Relaxed structures: WVS2Se2

In WVS2Se2, every V atom was replaced by Sn or Ta. Each began in the structure of WVS2Se2, and the atoms and the lattice relaxed within its symmetry.

WSnS2Se2 (P-6m2), unstable to distortion according to a learned potential, relaxed in PBE+D3(BJ) (VASP):
{"group": "P-6m2", "cell": {"a": 3.434, "c": 12.217}, "sites": [["S", "2h", "1/3", "2/3", 0.3661], ["Se", "2g", 0, 0, 0.1335], ["Sn", "1b", 0, 0, 0.5], ["W", "1c", "1/3", "2/3", 0]]}

WSnS2Se2 (P-6m2), held on the lattice of WVS2Se2, relaxed in PBE+D3(BJ) (VASP):
{"group": "P-6m2", "cell": {"a": 3.217, "c": 12.1}, "sites": [["S", "2h", "1/3", "2/3", 0.3616], ["Se", "2g", 0, 0, 0.141], ["Sn", "1b", 0, 0, 0.5], ["W", "1c", "1/3", "2/3", 0]]}
